Relaxed structures: La4AgAl

In La4AgAl, a fraction x of the Ag atoms was replaced by Au. Every composition used one cell of 12 atoms with 2 of these sites, and the atoms and the lattice relaxed.

La4AgAl (P4/mmm), relaxed in r2SCAN (our DFT code):
{"group": "P4/mmm", "cell": {"a": 3.917, "c": 11.811}, "sites": [["Ag", "1a", 0, 0, 0], ["Al", "1d", 0.5, 0.5, 0.5], ["La", "2g", 0, 0, 0.3534], ["La", "2h", 0.5, 0.5, 0.151]]}

La4AgAl (P4/mmm), relaxed in PBEsol (our DFT code):
{"group": "P4/mmm", "cell": {"a": 3.847, "c": 11.432}, "sites": [["Ag", "1a", 0, 0, 0], ["Al", "1d", 0.5, 0.5, 0.5], ["La", "2g", 0, 0, 0.3507], ["La", "2h", 0.5, 0.5, 0.1531]]}

La4AgAl (P4/mmm), relaxed in BEEF-vdW (VASP):
{"group": "P4/mmm", "cell": {"a": 3.911, "c": 12.191}, "sites": [["Ag", "1a", 0, 0, 0], ["Al", "1d", 0.5, 0.5, 0.5], ["La", "2g", 0, 0, 0.3565], ["La", "2h", 0.5, 0.5, 0.1516]]}

La4AgAl (P4/mmm), relaxed in HSE06 (our DFT code):
{"group": "P4/mmm", "cell": {"a": 3.902, "c": 12.468}, "sites": [["Ag", "1a", 0, 0, 0], ["Al", "1d", 0.5, 0.5, 0.5], ["La", "2g", 0, 0, 0.3593], ["La", "2h", 0.5, 0.5, 0.1452]]}

La8AgAuAl2 (I4/mmm), relaxed in PBEsol (our DFT code):
{"group": "I4/mmm", "cell": {"a": 5.434, "c": 22.8}, "sites": [["Ag", "2b", 0, 0, 0.5], ["Al", "4d", 0, 0.5, 0.25], ["Au", "2a", 0, 0, 0], ["La", "4e", 0, 0, 0.1826], ["La", "4e", 0, 0, 0.3326], ["La", "8g", 0, 0.5, 0.0753]]}

La8AgAuAl2 (I4/mmm), relaxed in BEEF-vdW (VASP):
{"group": "I4/mmm", "cell": {"a": 5.522, "c": 24.239}, "sites": [["Ag", "2b", 0, 0, 0.5], ["Al", "4d", 0, 0.5, 0.25], ["Au", "2a", 0, 0, 0], ["La", "4e", 0, 0, 0.1842], ["La", "4e", 0, 0, 0.3295], ["La", "8g", 0, 0.5, 0.0751]]}

La8AgAuAl2 (I4/mmm), relaxed in HSE06 (our DFT code):
{"group": "I4/mmm", "cell": {"a": 5.493, "c": 24.495}, "sites": [["Ag", "2b", 0, 0, 0.5], ["Al", "4d", 0, 0.5, 0.25], ["Au", "2a", 0, 0, 0], ["La", "4e", 0, 0, 0.1867], ["La", "4e", 0, 0, 0.332], ["La", "8g", 0, 0.5, 0.0732]]}

La4AuAl (P4/mmm), relaxed in r2SCAN (our DFT code):
{"group": "P4/mmm", "cell": {"a": 3.911, "c": 11.578}, "sites": [["Al", "1d", 0.5, 0.5, 0.5], ["Au", "1a", 0, 0, 0], ["La", "2g", 0, 0, 0.35], ["La", "2h", 0.5, 0.5, 0.148]]}

La4AuAl (P4/mmm), relaxed in PBEsol (our DFT code):
{"group": "P4/mmm", "cell": {"a": 3.852, "c": 11.172}, "sites": [["Al", "1d", 0.5, 0.5, 0.5], ["Au", "1a", 0, 0, 0], ["La", "2g", 0, 0, 0.3472], ["La", "2h", 0.5, 0.5, 0.15]]}

La4AuAl (P4/mmm), relaxed in BEEF-vdW (VASP):
{"group": "P4/mmm", "cell": {"a": 3.903, "c": 12.067}, "sites": [["Al", "1d", 0.5, 0.5, 0.5], ["Au", "1a", 0, 0, 0], ["La", "2g", 0, 0, 0.3553], ["La", "2h", 0.5, 0.5, 0.1487]]}
